Relaxed structures: Ni2GeSi

Biaxial strain was applied to Ni2GeSi in the (010) plane. Positive strain is tensile. Indices refer to the conventional cell of the ordered crystal (Pmc21). The atoms and the rest of the lattice relaxed, so that the only stress is the imposed one.

Ni2GeSi (Pmc21), -1% biaxial strain in the (010) plane, relaxed in PBE (VASP):
{"group": "Pmc2_1", "cell": {"a": 3.376, "b": 5.805, "c": 5.246}, "sites": [["Ge", "2b", 0.5, 0.168, 0.8177], ["Ni", "2a", 0, 0.0642, 0.5037], ["Ni", "2b", 0.5, 0.4425, 0.4911], ["Si", "2a", 0, 0.3348, 0.1876]]}

Ni2GeSi (Pmc21), -0.5% biaxial strain in the (010) plane, relaxed in PBE (VASP):
{"group": "Pmc2_1", "cell": {"a": 3.393, "b": 5.777, "c": 5.272}, "sites": [["Ge", "2b", 0.5, 0.167, 0.8175], ["Ni", "2a", 0, 0.0646, 0.5038], ["Ni", "2b", 0.5, 0.4422, 0.4911], ["Si", "2a", 0, 0.3357, 0.1875]]}

Ni2GeSi (Pmc21), +0.5% biaxial strain in the (010) plane, relaxed in PBE (VASP):
{"group": "Pmc2_1", "cell": {"a": 3.427, "b": 5.721, "c": 5.325}, "sites": [["Ge", "2b", 0.5, 0.1649, 0.8173], ["Ni", "2a", 0, 0.0653, 0.5041], ["Ni", "2b", 0.5, 0.4418, 0.4913], ["Si", "2a", 0, 0.3373, 0.1874]]}

Ni2GeSi (Pmc21), +1% biaxial strain in the (010) plane, relaxed in PBE (VASP):
{"group": "Pmc2_1", "cell": {"a": 3.444, "b": 5.693, "c": 5.352}, "sites": [["Ge", "2b", 0.5, 0.1638, 0.8171], ["Ni", "2a", 0, 0.0657, 0.5041], ["Ni", "2b", 0.5, 0.4416, 0.4914], ["Si", "2a", 0, 0.3381, 0.1873]]}

Ni2GeSi (Pmc21), +1% biaxial strain in the (010) plane, other dimensions held, relaxed in PBE (VASP):
{"group": "Pmc2_1", "cell": {"a": 3.444, "b": 5.749, "c": 5.352}, "sites": [["Ge", "2b", 0.5, 0.165, 0.8165], ["Ni", "2a", 0, 0.0647, 0.5034], ["Ni", "2b", 0.5, 0.4425, 0.492], ["Si", "2a", 0, 0.3372, 0.1882]]}
